Relaxed structures: YCu3P2

In YCu3P2, every Y atom was replaced by Sc or Lu. Each began in the structure of YCu3P2, and the atoms and the lattice relaxed within its symmetry.

YCu3P2 (P-3m1), relaxed in rev-vdW-DF2 (VASP):
{"group": "P-3m1", "cell": {"a": 3.968, "c": 6.556}, "sites": [["Cu", "1b", 0, 0, 0.5], ["Cu", "2d", "1/3", "2/3", 0.3346], ["P", "2d", "1/3", "2/3", 0.7442], ["Y", "1a", 0, 0, 0]]}

YCu3P2 (P-3m1), relaxed in r2SCAN-L (VASP):
{"group": "P-3m1", "cell": {"a": 3.967, "c": 6.637}, "sites": [["Cu", "1b", 0, 0, 0.5], ["Cu", "2d", "1/3", "2/3", 0.3335], ["P", "2d", "1/3", "2/3", 0.7447], ["Y", "1a", 0, 0, 0]]}

YCu3P2 (P-3m1), relaxed in r2SCAN+rVV10+SOC (our DFT code):
{"group": "P-3m1", "cell": {"a": 3.943, "c": 6.56}, "sites": [["Cu", "1b", 0, 0, 0.5], ["Cu", "2d", "1/3", "2/3", 0.3392], ["P", "2d", "1/3", "2/3", 0.7411], ["Y", "1a", 0, 0, 0]]}

YCu3P2 (P-3m1), relaxed in HSE06 (our DFT code):
{"group": "P-3m1", "cell": {"a": 3.985, "c": 6.579}, "sites": [["Cu", "1b", 0, 0, 0.5], ["Cu", "2d", "1/3", "2/3", 0.3381], ["P", "2d", "1/3", "2/3", 0.7448], ["Y", "1a", 0, 0, 0]]}

ScCu3P2 (P-3m1), unstable to distortion according to a learned potential, relaxed in PBEsol (our DFT code):
{"group": "P-3m1", "cell": {"a": 3.866, "c": 6.248}, "sites": [["Cu", "1b", 0, 0, 0.5], ["Cu", "2d", "1/3", "2/3", 0.3218], ["P", "2d", "1/3", "2/3", 0.7558], ["Sc", "1a", 0, 0, 0]]}

ScCu3P2 (P-3m1), unstable to distortion according to a learned potential, relaxed in rev-vdW-DF2 (VASP):
{"group": "P-3m1", "cell": {"a": 3.9, "c": 6.347}, "sites": [["Cu", "1b", 0, 0, 0.5], ["Cu", "2d", "1/3", "2/3", 0.3214], ["P", "2d", "1/3", "2/3", 0.7596], ["Sc", "1a", 0, 0, 0]]}

ScCu3P2 (P-3m1), unstable to distortion according to a learned potential, relaxed in r2SCAN-L (VASP):
{"group": "P-3m1", "cell": {"a": 3.889, "c": 6.464}, "sites": [["Cu", "1b", 0, 0, 0.5], ["Cu", "2d", "1/3", "2/3", 0.3193], ["P", "2d", "1/3", "2/3", 0.7604], ["Sc", "1a", 0, 0, 0]]}

ScCu3P2 (P-3m1), unstable to distortion according to a learned potential, relaxed in r2SCAN+rVV10+SOC (our DFT code):
{"group": "P-3m1", "cell": {"a": 3.872, "c": 6.345}, "sites": [["Cu", "1b", 0, 0, 0.5], ["Cu", "2d", "1/3", "2/3", 0.3257], ["P", "2d", "1/3", "2/3", 0.7561], ["Sc", "1a", 0, 0, 0]]}

ScCu3P2 (P-3m1), unstable to distortion according to a learned potential, relaxed in HSE06 (our DFT code):
{"group": "P-3m1", "cell": {"a": 3.913, "c": 6.365}, "sites": [["Cu", "1b", 0, 0, 0.5], ["Cu", "2d", "1/3", "2/3", 0.3247], ["P", "2d", "1/3", "2/3", 0.7598], ["Sc", "1a", 0, 0, 0]]}

LuCu3P2 (P-3m1), unstable to distortion according to a learned potential, relaxed in PBEsol (our DFT code):
{"group": "P-3m1", "cell": {"a": 3.902, "c": 6.38}, "sites": [["Cu", "1b", 0, 0, 0.5], ["Cu", "2d", "1/3", "2/3", 0.3295], ["Lu", "1a", 0, 0, 0], ["P", "2d", "1/3", "2/3", 0.7477]]}

LuCu3P2 (P-3m1), unstable to distortion according to a learned potential, relaxed in rev-vdW-DF2 (VASP):
{"group": "P-3m1", "cell": {"a": 3.942, "c": 6.473}, "sites": [["Cu", "1b", 0, 0, 0.5], ["Cu", "2d", "1/3", "2/3", 0.3294], ["Lu", "1a", 0, 0, 0], ["P", "2d", "1/3", "2/3", 0.751]]}

LuCu3P2 (P-3m1), unstable to distortion according to a learned potential, relaxed in r2SCAN-L (VASP):
{"group": "P-3m1", "cell": {"a": 3.938, "c": 6.573}, "sites": [["Cu", "1b", 0, 0, 0.5], ["Cu", "2d", "1/3", "2/3", 0.3279], ["Lu", "1a", 0, 0, 0], ["P", "2d", "1/3", "2/3", 0.7516]]}

LuCu3P2 (P-3m1), unstable to distortion according to a learned potential, relaxed in r2SCAN+rVV10+SOC (our DFT code):
{"group": "P-3m1", "cell": {"a": 3.912, "c": 6.45}, "sites": [["Cu", "1b", 0, 0, 0.5], ["Cu", "2d", "1/3", "2/3", 0.3327], ["Lu", "1a", 0, 0, 0], ["P", "2d", "1/3", "2/3", 0.7487]]}

LuCu3P2 (P-3m1), unstable to distortion according to a learned potential, relaxed in HSE06 (our DFT code):
{"group": "P-3m1", "cell": {"a": 3.962, "c": 6.512}, "sites": [["Cu", "1b", 0, 0, 0.5], ["Cu", "2d", "1/3", "2/3", 0.3339], ["Lu", "1a", 0, 0, 0], ["P", "2d", "1/3", "2/3", 0.7501]]}

ScCu3P2 (P-3m1), held on the lattice of YCu3P2, relaxed in r2SCAN (our DFT code):
{"group": "P-3m1", "cell": {"a": 3.954, "c": 6.595}, "sites": [["Cu", "1b", 0, 0, 0.5], ["Cu", "2d", "1/3", "2/3", 0.3215], ["P", "2d", "1/3", "2/3", 0.7563], ["Sc", "1a", 0, 0, 0]]}

ScCu3P2 (P-3m1), held on the lattice of YCu3P2, relaxed in PBEsol (our DFT code):
{"group": "P-3m1", "cell": {"a": 3.928, "c": 6.481}, "sites": [["Cu", "1b", 0, 0, 0.5], ["Cu", "2d", "1/3", "2/3", 0.3207], ["P", "2d", "1/3", "2/3", 0.7553], ["Sc", "1a", 0, 0, 0]]}

ScCu3P2 (P-3m1), held on the lattice of YCu3P2, relaxed in rev-vdW-DF2 (VASP):
{"group": "P-3m1", "cell": {"a": 3.968, "c": 6.554}, "sites": [["Cu", "1b", 0, 0, 0.5], ["Cu", "2d", "1/3", "2/3", 0.3195], ["P", "2d", "1/3", "2/3", 0.7598], ["Sc", "1a", 0, 0, 0]]}

ScCu3P2 (P-3m1), held on the lattice of YCu3P2, relaxed in r2SCAN-L (VASP):
{"group": "P-3m1", "cell": {"a": 3.969, "c": 6.631}, "sites": [["Cu", "1b", 0, 0, 0.5], ["Cu", "2d", "1/3", "2/3", 0.3168], ["P", "2d", "1/3", "2/3", 0.7607], ["Sc", "1a", 0, 0, 0]]}

ScCu3P2 (P-3m1), held on the lattice of YCu3P2, relaxed in r2SCAN+rVV10+SOC (our DFT code):
{"group": "P-3m1", "cell": {"a": 3.943, "c": 6.561}, "sites": [["Cu", "1b", 0, 0, 0.5], ["Cu", "2d", "1/3", "2/3", 0.3236], ["P", "2d", "1/3", "2/3", 0.7561], ["Sc", "1a", 0, 0, 0]]}

ScCu3P2 (P-3m1), held on the lattice of YCu3P2, relaxed in HSE06 (our DFT code):
{"group": "P-3m1", "cell": {"a": 3.985, "c": 6.58}, "sites": [["Cu", "1b", 0, 0, 0.5], ["Cu", "2d", "1/3", "2/3", 0.321], ["P", "2d", "1/3", "2/3", 0.7604], ["Sc", "1a", 0, 0, 0]]}
